Relaxed structures: CoO8I2

Sheets with different numbers of (0001) layers were taken from layered CoO8I2, stacked as in the bulk. Indices refer to the conventional cell of the ordered crystal (R-3). Each sheet stands free in vacuum, and its atoms and in-plane lattice relaxed.

A sheet of CoO8I2 (R-3), 1 layer, spin-polarized, relaxed in rev-vdW-DF2 (VASP):
11
Lattice="5.1185 0 0 -2.5593 4.4328 0 0 0 19.4239" pbc="T T F"
O 2.559 1.478 6.463
I 2.559 1.478 8.226
O -0.653 1.361 8.617
O 1.708 3.187 8.617
O -1.054 4.318 8.617
Co 0 0 9.712
O 3.614 0.114 10.807
O 0.852 1.246 10.807
O 3.213 3.072 10.807
I 0 2.955 11.198
O 0 2.955 12.961

A sheet of CoO8I2 (R-3), 2 layers, spin-polarized, relaxed in rev-vdW-DF2 (VASP):
22
Lattice="5.1255 0 0 -2.5627 4.4388 0 0 0 26.3253" pbc="T T F"
O 2.563 1.48 6.441
I 2.563 1.48 8.203
O -0.656 1.359 8.585
O 1.713 3.192 8.585
O -1.058 4.327 8.585
Co 0 0 9.681
O 3.615 0.113 10.769
O 0.853 1.252 10.769
O 3.22 3.074 10.769
I 0 2.959 11.162
O 0 2.959 12.927
O 0 0 13.398
I 0 0 15.164
O -0.853 1.707 15.556
O 1.511 2.846 15.556
O -0.658 4.324 15.556
Co 0 2.959 16.645
O 0.656 1.6 17.74
O -1.505 3.071 17.74
O 0.849 4.206 17.74
I 2.563 1.48 18.122
O 2.563 1.48 19.884
